Relaxed structures: GaSb

Hydrostatic pressure was applied to GaSb. The atoms and the lattice relaxed at each pressure.

GaSb (F-43m), relaxed in r2SCAN+SOC (VASP):
{"group": "F-43m", "cell": {"a": 6.136}, "sites": [["Ga", "4a", 0, 0, 0], ["Sb", "4d", 0.25, 0.25, 0.75]]}

GaSb (F-43m), at 0.5 GPa, relaxed in PBEsol (Quantum ESPRESSO):
{"group": "F-43m", "cell": {"a": 6.085}, "sites": [["Ga", "4a", 0, 0, 0], ["Sb", "4d", 0.25, 0.25, 0.75]]}

GaSb (F-43m), at 0.5 GPa, relaxed in PBE (VASP):
{"group": "F-43m", "cell": {"a": 6.193}, "sites": [["Ga", "4a", 0, 0, 0], ["Sb", "4d", 0.25, 0.25, 0.75]]}

GaSb (F-43m), at 0.5 GPa, relaxed in r2SCAN (GPAW):
{"group": "F-43m", "cell": {"a": 6.104}, "sites": [["Ga", "4a", 0, 0, 0], ["Sb", "4d", 0.25, 0.25, 0.75]]}

GaSb (F-43m), at 0.5 GPa, relaxed in r2SCAN+SOC (VASP):
{"group": "F-43m", "cell": {"a": 6.117}, "sites": [["Ga", "4a", 0, 0, 0], ["Sb", "4d", 0.25, 0.25, 0.75]]}

GaSb (F-43m), at 0.5 GPa, relaxed in LDA (SIESTA):
{"group": "F-43m", "cell": {"a": 6.065}, "sites": [["Ga", "4a", 0, 0, 0], ["Sb", "4d", 0.25, 0.25, 0.75]]}

GaSb (F-43m), at 1 GPa, relaxed in PBE (VASP):
{"group": "F-43m", "cell": {"a": 6.171}, "sites": [["Ga", "4a", 0, 0, 0], ["Sb", "4d", 0.25, 0.25, 0.75]]}

GaSb (F-43m), at 1 GPa, relaxed in r2SCAN+SOC (VASP):
{"group": "F-43m", "cell": {"a": 6.098}, "sites": [["Ga", "4a", 0, 0, 0], ["Sb", "4d", 0.25, 0.25, 0.75]]}

GaSb (F-43m), at 1 GPa, relaxed in LDA (SIESTA):
{"group": "F-43m", "cell": {"a": 6.048}, "sites": [["Ga", "4a", 0, 0, 0], ["Sb", "4d", 0.25, 0.25, 0.75]]}

GaSb (F-43m), at 2 GPa, relaxed in PBE (VASP):
{"group": "F-43m", "cell": {"a": 6.132}, "sites": [["Ga", "4a", 0, 0, 0], ["Sb", "4d", 0.25, 0.25, 0.75]]}

GaSb (F-43m), at 2 GPa, relaxed in r2SCAN+SOC (VASP):
{"group": "F-43m", "cell": {"a": 6.064}, "sites": [["Ga", "4a", 0, 0, 0], ["Sb", "4d", 0.25, 0.25, 0.75]]}

GaSb (F-43m), at 2 GPa, relaxed in LDA (SIESTA):
{"group": "F-43m", "cell": {"a": 6.015}, "sites": [["Ga", "4a", 0, 0, 0], ["Sb", "4d", 0.25, 0.25, 0.75]]}
